Relaxed structures: AgCuAl2

In AgCuAl2, every Al atom was replaced by In or Sn. Each began in the structure of AgCuAl2, and the atoms and the lattice relaxed within its symmetry.

AgCuIn2 (P3m1), unstable to distortion according to a learned potential, relaxed in PBEsol (VASP):
{"group": "P3m1", "cell": {"a": 3.157, "c": 8.897}, "sites": [["Ag", "1b", "1/3", "2/3", 0.2226], ["Cu", "1a", 0, 0, 0.0094], ["In", "1a", 0, 0, 0.4829], ["In", "1c", "2/3", "1/3", 0.7851]]}

AgCuSn2 (P3m1), held on the lattice of AgCuAl2, relaxed in PBEsol (VASP):
{"group": "P3m1", "cell": {"a": 2.852, "c": 8.505}, "sites": [["Ag", "1b", "1/3", "2/3", 0.2257], ["Cu", "1a", 0, 0, 0.0088], ["Sn", "1a", 0, 0, 0.4843], ["Sn", "1c", "2/3", "1/3", 0.7812]]}
